Relaxed structures: GeSb4Te7

In GeSb4Te7, one Sb atom in 12 (site 2 of 2) was replaced by Mn, Zn or Pb. All runs used one cell of 36 atoms, in which the atoms and the lattice relaxed.

Mn substituting for Sb (site 2 of 2) in GeSb4Te7 (P-3m1), 1 in 12, spin-polarized, relaxed in rev-vdW-DF2 (VASP):
{"group": "P31m", "cell": {"a": 7.4, "c": 23.585}, "sites": [["Ge", "3c", 0, 0.3383, 0.5039], ["Mn", "1a", 0, 0, 0.6503], ["Sb", "1a", 0, 0, 0.9125], ["Sb", "2b", "1/3", "2/3", 0.6585], ["Sb", "2b", "1/3", "2/3", 0.9137], ["Sb", "3c", 0, 0.6673, 0.0833], ["Sb", "3c", 0, 0.6682, 0.3457], ["Te", "1a", 0, 0, 0.1575], ["Te", "1a", 0, 0, 0.4321], ["Te", "2b", "1/3", "2/3", 0.1576], ["Te", "2b", "1/3", "2/3", 0.4314], ["Te", "3c", 0, 0.3068, 0.7223], ["Te", "3c", 0, 0.3328, 0.999], ["Te", "3c", 0, 0.3335, 0.2719], ["Te", "3c", 0, 0.6646, 0.8397], ["Te", "3c", 0, 0.6858, 0.5759]]}

Zn substituting for Sb (site 2 of 2) in GeSb4Te7 (P-3m1), 1 in 12, relaxed in rev-vdW-DF2 (VASP):
{"group": "P31m", "cell": {"a": 7.405, "c": 23.745}, "sites": [["Ge", "3c", 0, 0.35, 0.5021], ["Sb", "1a", 0, 0, 0.9154], ["Sb", "2b", "1/3", "2/3", 0.652], ["Sb", "2b", "1/3", "2/3", 0.9148], ["Sb", "3c", 0, 0.6675, 0.0841], ["Sb", "3c", 0, 0.6728, 0.3444], ["Te", "1a", 0, 0, 0.1575], ["Te", "1a", 0, 0, 0.4274], ["Te", "2b", "1/3", "2/3", 0.1576], ["Te", "2b", "1/3", "2/3", 0.4278], ["Te", "3c", 0, 0.3334, 0.2704], ["Te", "3c", 0, 0.3338, 0.9995], ["Te", "3c", 0, 0.3367, 0.7243], ["Te", "3c", 0, 0.6688, 0.8417], ["Te", "3c", 0, 0.6778, 0.5704], ["Zn", "1a", 0, 0, 0.6845]]}
